Relaxed structures: Cu3Zn2Al5

A uniaxial stress strained Cu3Zn2Al5 along [001]. Positive strain is tensile. Indices refer to the conventional cell of the ordered crystal (Cm). The atoms and the rest of the lattice relaxed, so that the only stress is the imposed one.

Cu3Zn2Al5 (Cm), -2.4% uniaxial strain along [001], relaxed in PBEsol (VASP):
{"group": "Cm", "cell": {"a": 11.976, "b": 4.222, "c": 6.861, "beta": 123.93}, "sites": [["Al", "2a", 0.1276, 0.5, 0.2498], ["Al", "2a", 0.162, 0, 0.8532], ["Al", "2a", 0.3342, 0.5, 0.1562], ["Al", "2a", 0.3801, 0, 0.7444], ["Al", "2a", 0.4944, 0, 0.4847], ["Cu", "2a", 0.0999, 0, 0.4398], ["Cu", "2a", 0.2535, 0, 0.2736], ["Cu", "2a", 0.4038, 0.5, 0.5671], ["Zn", "2a", 0.2448, 0.5, 0.7263], ["Zn", "2a", 0.4996, 0.5, 0.005]]}

Cu3Zn2Al5 (Cm), -1.2% uniaxial strain along [001], relaxed in PBEsol (VASP):
{"group": "Cm", "cell": {"a": 12.058, "b": 4.203, "c": 6.945, "beta": 124.78}, "sites": [["Al", "2a", 0.1279, 0.5, 0.2521], ["Al", "2a", 0.1597, 0, 0.8513], ["Al", "2a", 0.3353, 0.5, 0.1573], ["Al", "2a", 0.3806, 0, 0.7421], ["Al", "2a", 0.4947, 0, 0.4854], ["Cu", "2a", 0.1024, 0, 0.442], ["Cu", "2a", 0.2533, 0, 0.2717], ["Cu", "2a", 0.4011, 0.5, 0.5641], ["Zn", "2a", 0.2454, 0.5, 0.7289], ["Zn", "2a", 0.4996, 0.5, 0.0052]]}

Cu3Zn2Al5 (Cm), +1.2% uniaxial strain along [001], relaxed in PBEsol (VASP):
{"group": "Cm", "cell": {"a": 12.074, "b": 4.138, "c": 7.114, "beta": 125.05}, "sites": [["Al", "2a", 0.1293, 0.5, 0.0014], ["Al", "2a", 0.1544, 0, 0.461], ["Al", "2a", 0.3378, 0.5, 0.5163], ["Al", "2a", 0.3806, 0, 0.025], ["Al", "2a", 0.4953, 0, 0.504], ["Cu", "2a", 0.1065, 0, 0.7661], ["Cu", "2a", 0.2533, 0, 0.2383], ["Cu", "2a", 0.3972, 0.5, 0.2362], ["Zn", "2a", 0.2462, 0.5, 0.7588], ["Zn", "2a", 0.4993, 0.5, 0.9929]]}

Cu3Zn2Al5 (Cm), +2.4% uniaxial strain along [001], relaxed in PBEsol (VASP) (doubtful):
{"group": "Cm", "cell": {"a": 12.065, "b": 4.112, "c": 7.199, "beta": 125.09}, "sites": [["Al", "2a", 0.1298, 0.5, 0.9995], ["Al", "2a", 0.1531, 0, 0.4586], ["Al", "2a", 0.3384, 0.5, 0.5175], ["Al", "2a", 0.3803, 0, 0.0274], ["Al", "2a", 0.4956, 0, 0.5039], ["Cu", "2a", 0.107, 0, 0.765], ["Cu", "2a", 0.2531, 0, 0.2391], ["Cu", "2a", 0.3967, 0.5, 0.2382], ["Zn", "2a", 0.2467, 0.5, 0.7578], ["Zn", "2a", 0.4993, 0.5, 0.993]]}

Cu3Zn2Al5 (Cm), +2.4% uniaxial strain along [001], other dimensions held, relaxed in PBEsol (VASP):
{"group": "Cm", "cell": {"a": 12.195, "b": 4.174, "c": 7.198, "beta": 125.84}, "sites": [["Al", "2a", 0.1287, 0.5, 0.9991], ["Al", "2a", 0.1548, 0, 0.4618], ["Al", "2a", 0.3375, 0.5, 0.515], ["Al", "2a", 0.3814, 0, 0.0275], ["Al", "2a", 0.4952, 0, 0.5044], ["Cu", "2a", 0.1067, 0, 0.7655], ["Cu", "2a", 0.2522, 0, 0.238], ["Cu", "2a", 0.397, 0.5, 0.2371], ["Zn", "2a", 0.2471, 0.5, 0.7585], ["Zn", "2a", 0.4995, 0.5, 0.9931]]}
